Relaxed structures: Mo3Rh2Cu3

In Mo3Rh2Cu3, every Rh atom was replaced by Co, Ru or Pt. Each began in the structure of Mo3Rh2Cu3, and the atoms and the lattice relaxed within its symmetry.

Mo3Rh2Cu3 (R32), relaxed in MS1 (VASP):
{"group": "R32", "cell": {"a": 7.139, "c": 7.474}, "sites": [["Cu", "9d", 0, 0.2918, 0], ["Mo", "9e", 0, 0.7155, 0.5], ["Rh", "6c", 0, 0, 0.2358]]}

Mo3Rh2Cu3 (R32), relaxed in HISS (our DFT code):
{"group": "R32", "cell": {"a": 7.195, "c": 7.322}, "sites": [["Cu", "9d", 0, 0.2911, 0], ["Mo", "9e", 0, 0.7091, 0.5], ["Rh", "6c", 0, 0, 0.2419]]}

Mo3Co2Cu3 (R32), relaxed in MS1 (VASP) (doubtful: a missing or small moment may come from starting with too little spin, or none):
{"group": "R32", "cell": {"a": 6.864, "c": 7.574}, "sites": [["Co", "6c", 0, 0, 0.2371], ["Cu", "9d", 0, 0.2929, 0], ["Mo", "9e", 0, 0.7123, 0.5]]}

Mo3Ru2Cu3 (R32), relaxed in PBEsol (our DFT code):
{"group": "R32", "cell": {"a": 7.059, "c": 7.574}, "sites": [["Cu", "9d", 0, 0.2932, 0], ["Mo", "9e", 0, 0.7157, 0.5], ["Ru", "6c", 0, 0, 0.2281]]}

Mo3Ru2Cu3 (R32), relaxed in MS1 (VASP):
{"group": "R32", "cell": {"a": 7.053, "c": 7.641}, "sites": [["Cu", "9d", 0, 0.2944, 0], ["Mo", "9e", 0, 0.7158, 0.5], ["Ru", "6c", 0, 0, 0.225]]}

Mo3Ru2Cu3 (R32), relaxed in HSE06 (our DFT code):
{"group": "R32", "cell": {"a": 7.078, "c": 7.628}, "sites": [["Cu", "9d", 0, 0.2956, 0], ["Mo", "9e", 0, 0.7091, 0.5], ["Ru", "6c", 0, 0, 0.2241]]}

Mo3Ru2Cu3 (R32), relaxed in HISS (our DFT code):
{"group": "R32", "cell": {"a": 7.048, "c": 7.624}, "sites": [["Cu", "9d", 0, 0.2977, 0], ["Mo", "9e", 0, 0.7081, 0.5], ["Ru", "6c", 0, 0, 0.221]]}

Mo3Pt2Cu3 (R32), relaxed in MS1 (VASP):
{"group": "R32", "cell": {"a": 7.251, "c": 7.52}, "sites": [["Cu", "9d", 0, 0.2983, 0], ["Mo", "9e", 0, 0.6905, 0.5], ["Pt", "6c", 0, 0, 0.2749]]}

Mo3Co2Cu3 (R32), held on the lattice of Mo3Rh2Cu3, spin-polarized, relaxed in r2SCAN (our DFT code):
{"group": "R32", "cell": {"a": 7.184, "c": 7.447}, "sites": [["Co", "6c", 0, 0, 0.2213], ["Cu", "9d", 0, 0.3112, 0], ["Mo", "9e", 0, 0.6966, 0.5]]}

Mo3Co2Cu3 (R32), held on the lattice of Mo3Rh2Cu3, spin-polarized, relaxed in PBEsol (our DFT code):
{"group": "R32", "cell": {"a": 7.142, "c": 7.418}, "sites": [["Co", "6c", 0, 0, 0.2403], ["Cu", "9d", 0, 0.3033, 0], ["Mo", "9e", 0, 0.7015, 0.5]]}

Mo3Co2Cu3 (R32), held on the lattice of Mo3Rh2Cu3, spin-polarized, relaxed in MS1 (VASP):
{"group": "R32", "cell": {"a": 7.139, "c": 7.474}, "sites": [["Co", "6c", 0, 0, 0.2224], ["Cu", "9d", 0, 0.3079, 0], ["Mo", "9e", 0, 0.701, 0.5]]}
